SrMgS2 (R-3m)

The starting structure is that of MgSe (Fm-3m), with Se replaced by S and half of the Mg replaced by Sr in one ordered arrangement.

Structure relaxed by PBE in the program VASP. Also run on that structure: G0W0@PBE (VASP). Relaxed separately: the machine-learned potential PET-MAD-S 1.6 and LAK (VASP).

Computing times, on virtual CPUs of a shared server
Method | k-points | One run
PBE (VASP) | 8×8×8 | not given
LAK (VASP) | 8×8×8 | not given
HSE06@PBE (GPAW) | 5×5×5 | 4.2 min on 2 CPUs
G0W0@PBE (VASP) | 4×4×4 | not given
PET-MAD-S 1.6 | n/a | under 1 s on 1 CPU
One run is the wall time to compute the 4-atom cell from scratch, at fixed geometry with those k-points, plus any analysis of its bands, orbitals and charges, which differs between methods.

The G0W0@PBE gap is rough, as its k-mesh is coarse. The formation energy's elemental references include the S8 molecule.

Trigonal, R-3m (No. 166, hexagonal axes), with a = 3.995 Å, c = 19.555 Å
Mg 3a (0, 0, 0)
S 6c (0, 0, 0.2613)
Sr 3b (0, 0, 1/2)

Sr has 6 S at 2.96 Å; Mg has 6 S at 2.70 Å.

Band gap (eV): PBE gives 2.64, G0W0@PBE gives 4.00, LAK gives 3.36
Formation energy (eV/atom): PBE gives −1.718, PET-MAD-S 1.6 gives −2.043
Volume per atom (Å³): PBE gives 22.52, PET-MAD-S 1.6 gives 22.25, LAK gives 22.58
Mean static permittivity: PBE gives 14.7
Bulk modulus (GPa): PBE gives 59, PET-MAD-S 1.6 gives 63
Harmonic-mean electron mass (m_e): PBE gives 0.446, LAK gives 0.465
Harmonic-mean hole mass (m_e): PBE gives 0.48, LAK gives 0.55
Mean electronic permittivity: PBE gives 5.19
Shear modulus (GPa): PBE gives 33, PET-MAD-S 1.6 gives 38
Highest TO phonon at Γ (cm⁻¹): PBE gives 271, PET-MAD-S 1.6 gives 287

In PBE the gap is indirect; the valence edge is mainly S p; the conduction edge is mainly Sr d.

At 0 K, PBE finds no imaginary vibration at the zone centre.